Relaxed structures: Ba2Pd6AlAs

In Ba2Pd6AlAs, one Al atom in 4 was replaced by Ga or In. All runs used one cell of 40 atoms, in which the atoms and the lattice relaxed.

Ba2Pd6AlAs (R-3m), relaxed in r2SCAN (VASP):
{"group": "R-3m", "cell": {"a": 6.684, "c": 17.027}, "sites": [["Al", "3a", 0, 0, 0], ["As", "3b", 0, 0, 0.5], ["Ba", "6c", 0, 0, 0.284], ["Pd", "18h", 0.0621, 0.5311, 0.781]]}

Ba2Pd6AlAs (R-3m), relaxed in PBEsol (VASP):
{"group": "R-3m", "cell": {"a": 6.633, "c": 16.816}, "sites": [["Al", "3a", 0, 0, 0], ["As", "3b", 0, 0, 0.5], ["Ba", "6c", 0, 0, 0.2848], ["Pd", "18h", 0.0628, 0.5314, 0.7824]]}

Ga substituting for Al in Ba2Pd6AlAs (R-3m), 1 in 4, relaxed in r2SCAN (VASP):
{"group": "R-3m", "cell": {"a": 13.36, "c": 17.05}, "sites": [["Al", "9e", 0, 0.5, 0], ["As", "3b", 0, 0, 0.5], ["As", "9d", 0, 0.5, 0.5], ["Ba", "6c", 0, 0, 0.2839], ["Ba", "18h", 0.0002, 0.5001, 0.7161], ["Ga", "3a", 0, 0, 0], ["Pd", "18h", 0.0681, 0.1363, 0.8857], ["Pd", "18h", 0.0989, 0.1977, 0.4475], ["Pd", "36i", 0.031, 0.2655, 0.2191]]}

Ga substituting for Al in Ba2Pd6AlAs (R-3m), 1 in 4, relaxed in PBEsol (VASP):
{"group": "R-3m", "cell": {"a": 13.259, "c": 16.831}, "sites": [["Al", "9e", 0, 0.5, 0], ["As", "3b", 0, 0, 0.5], ["As", "9d", 0, 0.5, 0.5], ["Ba", "6c", 0, 0, 0.2846], ["Ba", "18h", 0.0002, 0.5001, 0.7154], ["Ga", "3a", 0, 0, 0], ["Pd", "18h", 0.0679, 0.1358, 0.8843], ["Pd", "18h", 0.099, 0.1981, 0.449], ["Pd", "36i", 0.0313, 0.2656, 0.2177]]}

In substituting for Al in Ba2Pd6AlAs (R-3m), 1 in 4, relaxed in r2SCAN (VASP):
{"group": "R-3m", "cell": {"a": 13.386, "c": 17.223}, "sites": [["Al", "9e", 0, 0.5, 0], ["As", "3b", 0, 0, 0.5], ["As", "9d", 0, 0.5, 0.5], ["Ba", "6c", 0, 0, 0.2875], ["Ba", "18h", 0.0003, 0.5002, 0.2822], ["In", "3a", 0, 0, 0], ["Pd", "18h", 0.0683, 0.1366, 0.8779], ["Pd", "18h", 0.0985, 0.197, 0.4471], ["Pd", "36i", 0.0314, 0.2671, 0.2202]]}

In substituting for Al in Ba2Pd6AlAs (R-3m), 1 in 4, relaxed in PBEsol (VASP):
{"group": "R-3m", "cell": {"a": 13.283, "c": 17.003}, "sites": [["Al", "9e", 0, 0.5, 0], ["As", "3b", 0, 0, 0.5], ["As", "9d", 0, 0.5, 0.5], ["Ba", "6c", 0, 0, 0.2885], ["Ba", "18h", 0.0003, 0.5001, 0.2828], ["In", "3a", 0, 0, 0], ["Pd", "18h", 0.0679, 0.1358, 0.8764], ["Pd", "18h", 0.0986, 0.1973, 0.4485], ["Pd", "36i", 0.0317, 0.2674, 0.2189]]}
